Monoclinic CaYAgS3 from first principles

The starting structure is a calculated one from the Open Quantum Materials Database.

The geometry is from HSE06 (our DFT code, 420 eV cutoff) under symmetry constraints. Values from r2SCAN (our DFT code) and the machine-learned potential SevenNet-l3i5 follow a separate relaxation.

Computing times, on virtual CPUs of a shared Intel Xeon server
Method | k-points | One run
HSE06 (our DFT code) | 4×2×4 | 94 s on 2 CPUs
r2SCAN (our DFT code) | 7×4×7 | 4.5 min on 1 CPU
r2SCAN+D3(BJ)-ATM (our DFT code) | 7×4×7 | 1.9 min on 1 CPU
DSH (our DFT code) | 4×2×4 | 2.4 min on 2 CPUs
SevenNet-l3i5 | n/a | under 1 s on 1 CPU
One run is the wall time to compute the 12-atom cell from scratch, at fixed geometry with those k-points, plus any analysis of its bands, orbitals and charges, which differs between methods. One run of DSH (our DFT code) leaves out the run for its permittivity. Semilocal runs correct the energies, forces and stresses of HSE06 (our DFT code) for a coarse k-mesh, and a single run's time leaves them out.

The formation energy's elemental references include the S8 molecule. The HSE06 k-mesh is coarse, which can put its gap about 0.05 eV off.

The crystal is monoclinic (C2/m). Its primitive cell in POSCAR format:
CaYAgS3
1.0
0 3.8811 0
-1.967 0 7.9735
8.584 -1.9405 -0.0292
S Ca Y Ag
6 2 2 2
Direct
0 0 0
0.5 0.5 0
0.1714 0.3545 0.3429
0.8286 0.6455 0.6571
0.1827 0.8309 0.3653
0.8173 0.1691 0.6347
0.3689 0.929 0.7377
0.6311 0.071 0.2623
0.3348 0.4101 0.6696
0.6652 0.5899 0.3304
0.024 0.7143 0.0481
0.976 0.2857 0.9519

Ca has 7 S at 2.92 to 3.10 Å; Y has 6 S at 2.73 to 2.76 Å; Ag has 4 S at 2.48 to 2.66 Å.

Property | HSE06 | r2SCAN | SevenNet-l3i5
Band gap (eV) | 1.61 | 0.99 | n/a
Formation energy (eV/atom) | −1.765 | −1.846 | −1.575
Volume per atom (Å³) | 22.12 | 22.09 | 22.30
Bulk modulus (GPa) | n/a | n/a | 62
Harmonic-mean electron mass (m_e) | n/a | 0.436 | n/a
Shear modulus (GPa) | n/a | n/a | 25

In HSE06 the gap is nearly direct. The hybrid DSH in our DFT code disagrees on the band gap, giving 2.13 eV. SG4 typically makes a semiconductor's gap 1.2 eV too narrow. SG4 in the program VASP disagrees on the band gap, giving 0.50 eV.

At 0 K, HSE06 finds a vibration that is very soft or unstable, though PBEsol in our DFT code finds no imaginary vibration at the zone centre.